Relaxed structures: Fe8Ag

Biaxial strain was applied to Fe8Ag in the (001) plane. Positive strain is tensile. The atoms and the rest of the lattice relaxed, so that the only stress is the imposed one.

Fe8Ag (I4/mmm), -1.2% biaxial strain in the (001) plane, spin-polarized, relaxed in PBEsol (VASP):
{"group": "I4/mmm", "cell": {"a": 8.465, "c": 2.948}, "sites": [["Ag", "2a", 0, 0, 0], ["Fe", "8h", 0.1758, 0.1758, 0.5], ["Fe", "8i", 0, 0.3363, 0]]}

Fe8Ag (I4/mmm), -2.4% biaxial strain in the (001) plane, spin-polarized, relaxed in PBEsol (VASP):
{"group": "I4/mmm", "cell": {"a": 8.362, "c": 3.001}, "sites": [["Ag", "2a", 0, 0, 0], ["Fe", "8h", 0.1754, 0.1754, 0.5], ["Fe", "8i", 0, 0.3361, 0]]}

Fe8Ag (I4/mmm), -3.6% biaxial strain in the (001) plane, spin-polarized, relaxed in PBEsol (VASP):
{"group": "I4/mmm", "cell": {"a": 8.259, "c": 3.056}, "sites": [["Ag", "2a", 0, 0, 0], ["Fe", "8h", 0.175, 0.175, 0.5], ["Fe", "8i", 0, 0.336, 0]]}

Fe8Ag (I4/mmm), -3.6% biaxial strain in the (001) plane, other dimensions held, spin-polarized, relaxed in PBEsol (VASP):
{"group": "I4/mmm", "cell": {"a": 8.259, "c": 2.892}, "sites": [["Ag", "2a", 0, 0, 0], ["Fe", "8h", 0.1755, 0.1755, 0.5], ["Fe", "8i", 0, 0.3357, 0]]}
